Computed properties of CsKSb3 (Fmmm)

The starting structure is a calculated one from the Open Quantum Materials Database.

Method
Structure relaxed by r2SCAN in the program VASP. Also run on that structure: the hybrid HSE06 (VASP). Relaxed separately: PBEsol (VASP) and the machine-learned potential PET-MAD-S 1.6.

Computing times, on virtual CPUs of a shared Intel Xeon server
Method | k-points | One run
r2SCAN (VASP) | 5×5×5 | not given
r2SCAN (GPAW) | 5×5×5 | 87 min on 8 CPUs
PBEsol (VASP) | 5×5×5 | not given
TPSS (VASP) | 5×5×5 | not given
MS-PBEl (VASP) | 5×5×5 | not given
PBE0 (VASP) | 3×3×3 | not given
HSE06 (VASP) | 3×3×3 | not given
PET-MAD-S 1.6 | n/a | under 1 s on 1 CPU
One run is the wall time to compute the 10-atom cell from scratch, at fixed geometry with those k-points, plus any analysis of its bands, orbitals and charges, which differs between methods.

Spin-orbit coupling is left out of the properties listed below, though the crystal holds Sb.

Structure
The crystal is orthorhombic (Fmmm). Its primitive cell in fractional coordinates:
a, b, c = 10.415, 9.993, 7.157 Å; α, β, γ = 72.67°, 66.34°, 41°
K 0.2366 0.7634 0.2366
K 0.7634 0.2366 0.7634
Sb 0.1528 0.1528 0.8472
Sb 0.8472 0.8472 0.1528
Sb 0.1882 0.6546 0.8118
Sb 0.8118 0.3454 0.1882
Sb 0.6546 0.1882 0.3454
Sb 0.3454 0.8118 0.6546
Cs 0.25 0.25 0.25
Cs 0.75 0.75 0.75

Cs has 8 Sb at 3.97 to 4.09 Å.

Stability
At 0 K, PBEsol finds almost no stiffness against one strain.

Properties
Band gap (eV): r2SCAN gives 0.11, HSE06 gives 0.29, PBEsol gives 0.00
Formation energy (eV/atom): r2SCAN gives −0.478, PBEsol gives −0.322, PET-MAD-S 1.6 gives −0.506
Volume per atom (Å³): r2SCAN gives 44.76, PBEsol gives 41.17, PET-MAD-S 1.6 gives 44.62
Bulk modulus (GPa): PET-MAD-S 1.6 gives 11
Highest TO phonon at Γ (cm⁻¹): PBEsol gives 185, PET-MAD-S 1.6 gives 185